Crystal record: Mg3S2Te (Cm)

This crystal was built from Mg3S2Se (Cc) by rearranging the S and Se atoms into a pattern of space group Cm, then replacing Se by Te.

How was it computed?
HSE06: hybrid DFT (VASP), gave the structure
r2SCAN: meta-GGA DFT (VASP), relaxed for itself
PET-MAD-S 1.6: machine-learned potential, relaxed for itself

Computing times, on virtual CPUs of a shared Intel Xeon server
Method | k-points | One run
HSE06 (VASP) | 3×3×3 | 5.6 min on 2 CPUs
r2SCAN (VASP) | 5×5×4 | 4.1 min on 2 CPUs
mBJ (VASP) | 5×5×4 | 4.7 min on 1 CPU
HSEsol (VASP) | 2×2×2 | 3.3 min on 1 CPU
HSE06+BSE (VASP) | 5×5×4 | 65 min on 16 CPUs
PET-MAD-S 1.6 | n/a | under 1 s on 1 CPU
One run is the wall time to compute the 12-atom cell from scratch, at fixed geometry with those k-points, plus any analysis of its bands, orbitals and charges, which differs between methods. Semilocal runs correct the energies, forces and stresses of HSE06 (VASP) and HSEsol (VASP) for a coarse k-mesh, and a single run's time leaves them out. The time of a method with +BSE in its name includes its semilocal bands and screening, but not the run whose gap it borrows.

Spin-orbit coupling is left out of the properties listed below, though the crystal holds Te. The formation energy's elemental references include the S8 molecule.

What does the calculation predict?
Band gap (eV): HSE06 gives 3.02, r2SCAN gives 2.74
Formation energy (eV/atom): HSE06 gives −1.327, r2SCAN gives −1.405, PET-MAD-S 1.6 gives −1.431
Volume per atom (Å³): HSE06 gives 25.93, r2SCAN gives 25.90, PET-MAD-S 1.6 gives 25.96
Bulk modulus (GPa): PET-MAD-S 1.6 gives 49

In HSE06 the gap is direct; the valence edge is mainly Te p; the conduction edge is mainly S s and Mg s. Excitons were added by the Bethe-Salpeter equation (HSE06+BSE, in VASP), on r2SCAN bands moved rigidly to the gap of HSE06. The equation's k-mesh and limited bands can put its refractive index 5% off, or 10% near the absorption edge. HSE06's gap is often 1 to 3 eV too narrow in a wide-gap crystal, and about 1 eV in a thin film, which puts the excitons too low by as much, and an index up to 15% too high. In HSE06+BSE, the mean refractive index at 589 nm is 2.41.

What is known of its stability?
At 0 K, PET-MAD-S 1.6 finds no imaginary vibration at the zone centre.

Where are the atoms?
data_Mg3S2Te
_symmetry_space_group_name_H-M 'Cm'
_symmetry_Int_Tables_number 8
_cell_length_a 7.235
_cell_length_b 12.566
_cell_length_c 7.247
_cell_angle_alpha 90
_cell_angle_beta 109.19
_cell_angle_gamma 90
loop_
_atom_site_label
_atom_site_fract_x
_atom_site_fract_y
_atom_site_fract_z
Mg1 0.2578 0.1681 0.0304
Mg2 0.2312 0.3494 0.4786
Mg3 0.269 0 0.4813
Mg4 0.7498 0 0.9952
S1 0.6247 0 0.6274
S2 0.1236 0 0.1231
S3 0.1232 0.3383 0.1217
Te1 0.1268 0.1686 0.6278